Crystal record: Ho4Fe5Si3 (P4mm)

The starting structure is Materials Project mp-1224163.

VASP relaxed the atoms and the lattice in PBE, with PBE PAW potentials (Si, Fe_pv, Ho_3), a 520 eV cutoff, Gaussian smearing of 0.1 eV and 7×7×2 k-points along the computed cell's own vectors. The spins are collinear and spin–orbit coupling is left out, so no moment has an orbital part. An atom's moment is the part within a sphere round it, so the atoms' moments needn't add up to the cell's. In a test, such moments on V to Ni lay typically 0.2 to 0.4 μB from measured ordered moments. In a test, a search of spin orders like the one below ended with antiparallel spins for three in four known antiferromagnets, and with parallel ones for seven in eight ferromagnets.

Computing times, on virtual CPUs of a shared Intel Xeon server
Method | k-points | Work | Runs | Total CPU time
PBE (VASP) | 7×7×2 | 1 cell of 12 atoms, relaxed | 6 | 4.1 h
A total includes any relaxation, mostly from another method's geometry, and further runs for band edges, spin states, other properties or references, whose cells and meshes can differ.

The 4f electrons of Ho are frozen in the core, as in Ho³⁺, so no computed moment includes theirs. By Hund's rules the free ion has 10 μB, from spin and orbit together, and a crystal's field can lower that. The PBE formation energy is against the pure elements, each relaxed by the same method, and has no fitted corrections. In a test on known compounds, such values lay typically 0.05 eV per atom from measured enthalpies, and over 0.18 in one case of ten. It doesn't show whether the crystal is stable against other compounds.

The crystal is tetragonal (P4mm). Its 12-atom cell in JSON:
{"lattice_angstrom": [[4.0087, 0.0, 0.0], [0.0, 4.0087, 0.0], [0.0, 0.0, 13.0957]], "species": ["Si", "Si", "Si", "Fe", "Fe", "Fe", "Fe", "Fe", "Ho", "Ho", "Ho", "Ho"], "fractional": [[0.5, 0.5, 0.9095], [0.0, 0.0, 0.0884], [0.0, 0.0, 0.5954], [0.5, 0.0, 0.9998], [0.5, 0.0, 0.5008], [0.0, 0.5, 0.9998], [0.0, 0.5, 0.5008], [0.5, 0.5, 0.4056], [0.5, 0.5, 0.1577], [0.5, 0.5, 0.6602], [0.0, 0.0, 0.3378], [0.0, 0.0, 0.8445]]}

Spin moments in μB, without the 4f electrons of Ho, in the same order of atoms:
PBE: −0.01 0.00 −0.04 0.12 1.22 0.12 1.22 2.19 −0.05 −0.09 −0.22 0.07

Net spin moment of the 12-atom cell, without the 4f electrons of Ho: PBE gives 4.49 μB
Formation energy: PBE gives −0.455 eV/atom
Volume: PBE gives 17.54 Å³ per atom

In PBE the state given has parallel spins, and no gap or one of under 0.1 eV. Its spins started with sizes of 3 μB on Fe. The crystal was first relaxed from a start with parallel spins, and two other patterns of signs were then tried at that geometry. The first state is the one given. The nearest other had antiparallel spins that cancel, and lay 2 meV per atom of Fe above it. So small a difference leaves the true order open. The relaxation kept the symmetry of the atoms and their starting spins. Any distortions of under 0.02 Å were then averaged out.